Relaxed structures: VCrW

In VCrW, every Cr atom was replaced by Si, Ti, Ge or Nb. Each began in the structure of VCrW, and the atoms and the lattice relaxed within its symmetry.

VCrW (I4mm), relaxed in PBEsol (our DFT code):
{"group": "I4mm", "cell": {"a": 2.976, "c": 8.952}, "sites": [["Cr", "2a", 0, 0, 0.3308], ["V", "2a", 0, 0, 0.6727], ["W", "2a", 0, 0, 0.9965]]}

VCrW (I4mm), relaxed in optB86b-vdW (VASP):
{"group": "I4mm", "cell": {"a": 2.987, "c": 8.991}, "sites": [["Cr", "2a", 0, 0, 0.3309], ["V", "2a", 0, 0, 0.6729], ["W", "2a", 0, 0, 0.9962]]}

VCrW (I4mm), relaxed in r2SCAN+rVV10 (our DFT code):
{"group": "I4mm", "cell": {"a": 2.985, "c": 8.986}, "sites": [["Cr", "2a", 0, 0, 0.331], ["V", "2a", 0, 0, 0.6731], ["W", "2a", 0, 0, 0.9959]]}

VCrW (I4mm), relaxed in SCAN+rVV10 (VASP):
{"group": "I4mm", "cell": {"a": 2.977, "c": 8.953}, "sites": [["Cr", "2a", 0, 0, 0.3316], ["V", "2a", 0, 0, 0.6726], ["W", "2a", 0, 0, 0.9958]]}

VCrW (I4mm), relaxed in HSE06 (our DFT code):
{"group": "I4mm", "cell": {"a": 2.977, "c": 9.008}, "sites": [["Cr", "2a", 0, 0, 0.3306], ["V", "2a", 0, 0, 0.6749], ["W", "2a", 0, 0, 0.9945]]}

VSiW (I4mm), relaxed in r2SCAN (our DFT code):
{"group": "I4mm", "cell": {"a": 3.184, "c": 8.151}, "sites": [["Si", "2a", 0, 0, 0.3326], ["V", "2a", 0, 0, 0.6661], ["W", "2a", 0, 0, 0.0013]]}

VSiW (I4mm), relaxed in PBEsol (our DFT code):
{"group": "I4mm", "cell": {"a": 3.164, "c": 8.164}, "sites": [["Si", "2a", 0, 0, 0.3321], ["V", "2a", 0, 0, 0.6653], ["W", "2a", 0, 0, 0.0026]]}

VSiW (I4mm), relaxed in optB86b-vdW (VASP):
{"group": "I4mm", "cell": {"a": 3.183, "c": 8.196}, "sites": [["Si", "2a", 0, 0, 0.3321], ["V", "2a", 0, 0, 0.6653], ["W", "2a", 0, 0, 0.0026]]}

VSiW (I4mm), relaxed in r2SCAN+rVV10 (our DFT code):
{"group": "I4mm", "cell": {"a": 3.176, "c": 8.143}, "sites": [["Si", "2a", 0, 0, 0.3324], ["V", "2a", 0, 0, 0.6661], ["W", "2a", 0, 0, 0.0014]]}

VSiW (I4mm), relaxed in SCAN+rVV10 (VASP):
{"group": "I4mm", "cell": {"a": 3.169, "c": 8.109}, "sites": [["Si", "2a", 0, 0, 0.3324], ["V", "2a", 0, 0, 0.6661], ["W", "2a", 0, 0, 0.0015]]}

VSiW (I4mm), relaxed in HSE06 (our DFT code):
{"group": "I4mm", "cell": {"a": 3.18, "c": 8.109}, "sites": [["Si", "2a", 0, 0, 0.3323], ["V", "2a", 0, 0, 0.6645], ["W", "2a", 0, 0, 0.0032]]}

TiVW (I4mm), relaxed in PBEsol (our DFT code):
{"group": "I4mm", "cell": {"a": 3.099, "c": 9.312}, "sites": [["Ti", "2a", 0, 0, 0.3342], ["V", "2a", 0, 0, 0.6556], ["W", "2a", 0, 0, 0.0102]]}

TiVW (I4mm), relaxed in optB86b-vdW (VASP):
{"group": "I4mm", "cell": {"a": 3.113, "c": 9.351}, "sites": [["Ti", "2a", 0, 0, 0.334], ["V", "2a", 0, 0, 0.6557], ["W", "2a", 0, 0, 0.0104]]}

TiVW (I4mm), relaxed in r2SCAN+rVV10 (our DFT code):
{"group": "I4mm", "cell": {"a": 3.12, "c": 9.341}, "sites": [["Ti", "2a", 0, 0, 0.3344], ["V", "2a", 0, 0, 0.6546], ["W", "2a", 0, 0, 0.011]]}

TiVW (I4mm), relaxed in SCAN+rVV10 (VASP):
{"group": "I4mm", "cell": {"a": 3.108, "c": 9.336}, "sites": [["Ti", "2a", 0, 0, 0.335], ["V", "2a", 0, 0, 0.6541], ["W", "2a", 0, 0, 0.0108]]}

TiVW (I4mm), relaxed in HSE06 (our DFT code):
{"group": "I4mm", "cell": {"a": 3.119, "c": 9.377}, "sites": [["Ti", "2a", 0, 0, 0.3338], ["V", "2a", 0, 0, 0.6532], ["W", "2a", 0, 0, 0.0131]]}

VGeW (I4mm), relaxed in r2SCAN (our DFT code):
{"group": "I4mm", "cell": {"a": 3.241, "c": 8.254}, "sites": [["Ge", "2a", 0, 0, 0.3321], ["V", "2a", 0, 0, 0.6645], ["W", "2a", 0, 0, 0.0034]]}

VGeW (I4mm), relaxed in optB86b-vdW (VASP):
{"group": "I4mm", "cell": {"a": 3.232, "c": 8.366}, "sites": [["Ge", "2a", 0, 0, 0.3315], ["V", "2a", 0, 0, 0.6625], ["W", "2a", 0, 0, 0.0059]]}

VGeW (I4mm), relaxed in r2SCAN+rVV10 (our DFT code):
{"group": "I4mm", "cell": {"a": 3.231, "c": 8.242}, "sites": [["Ge", "2a", 0, 0, 0.3319], ["V", "2a", 0, 0, 0.6647], ["W", "2a", 0, 0, 0.0034]]}

VGeW (I4mm), relaxed in SCAN+rVV10 (VASP):
{"group": "I4mm", "cell": {"a": 3.22, "c": 8.194}, "sites": [["Ge", "2a", 0, 0, 0.3316], ["V", "2a", 0, 0, 0.6655], ["W", "2a", 0, 0, 0.0029]]}

VGeW (I4mm), relaxed in HSE06 (our DFT code):
{"group": "I4mm", "cell": {"a": 3.236, "c": 8.2}, "sites": [["Ge", "2a", 0, 0, 0.332], ["V", "2a", 0, 0, 0.6642], ["W", "2a", 0, 0, 0.0038]]}

NbVW (I4mm), relaxed in PBEsol (our DFT code):
{"group": "I4mm", "cell": {"a": 3.117, "c": 9.465}, "sites": [["Nb", "2a", 0, 0, 0.332], ["V", "2a", 0, 0, 0.6608], ["W", "2a", 0, 0, 0.0072]]}

NbVW (I4mm), relaxed in optB86b-vdW (VASP):
{"group": "I4mm", "cell": {"a": 3.134, "c": 9.535}, "sites": [["Nb", "2a", 0, 0, 0.3318], ["V", "2a", 0, 0, 0.6603], ["W", "2a", 0, 0, 0.0079]]}

NbVW (I4mm), relaxed in r2SCAN+rVV10 (our DFT code):
{"group": "I4mm", "cell": {"a": 3.131, "c": 9.515}, "sites": [["Nb", "2a", 0, 0, 0.3323], ["V", "2a", 0, 0, 0.66], ["W", "2a", 0, 0, 0.0077]]}

NbVW (I4mm), relaxed in SCAN+rVV10 (VASP):
{"group": "I4mm", "cell": {"a": 3.118, "c": 9.511}, "sites": [["Nb", "2a", 0, 0, 0.3332], ["V", "2a", 0, 0, 0.659], ["W", "2a", 0, 0, 0.0078]]}

NbVW (I4mm), relaxed in HSE06 (our DFT code):
{"group": "I4mm", "cell": {"a": 3.129, "c": 9.512}, "sites": [["Nb", "2a", 0, 0, 0.3318], ["V", "2a", 0, 0, 0.6591], ["W", "2a", 0, 0, 0.009]]}

NbVW (I4mm), held on the lattice of VCrW, relaxed in r2SCAN (our DFT code):
{"group": "I4mm", "cell": {"a": 2.993, "c": 9.008}, "sites": [["Nb", "2a", 0, 0, 0.3298], ["V", "2a", 0, 0, 0.6636], ["W", "2a", 0, 0, 0.0066]]}

NbVW (I4mm), held on the lattice of VCrW, relaxed in PBEsol (our DFT code):
{"group": "I4mm", "cell": {"a": 2.976, "c": 8.952}, "sites": [["Nb", "2a", 0, 0, 0.3295], ["V", "2a", 0, 0, 0.6642], ["W", "2a", 0, 0, 0.0063]]}

NbVW (I4mm), held on the lattice of VCrW, relaxed in optB86b-vdW (VASP):
{"group": "I4mm", "cell": {"a": 2.987, "c": 8.991}, "sites": [["Nb", "2a", 0, 0, 0.3293], ["V", "2a", 0, 0, 0.6637], ["W", "2a", 0, 0, 0.0069]]}

NbVW (I4mm), held on the lattice of VCrW, relaxed in r2SCAN+rVV10 (our DFT code):
{"group": "I4mm", "cell": {"a": 2.985, "c": 8.986}, "sites": [["Nb", "2a", 0, 0, 0.3298], ["V", "2a", 0, 0, 0.6637], ["W", "2a", 0, 0, 0.0065]]}

NbVW (I4mm), held on the lattice of VCrW, relaxed in SCAN+rVV10 (VASP):
{"group": "I4mm", "cell": {"a": 2.977, "c": 8.953}, "sites": [["Nb", "2a", 0, 0, 0.3302], ["V", "2a", 0, 0, 0.6634], ["W", "2a", 0, 0, 0.0065]]}

NbVW (I4mm), held on the lattice of VCrW, relaxed in HSE06 (our DFT code):
{"group": "I4mm", "cell": {"a": 2.977, "c": 9.007}, "sites": [["Nb", "2a", 0, 0, 0.3294], ["V", "2a", 0, 0, 0.663], ["W", "2a", 0, 0, 0.0076]]}
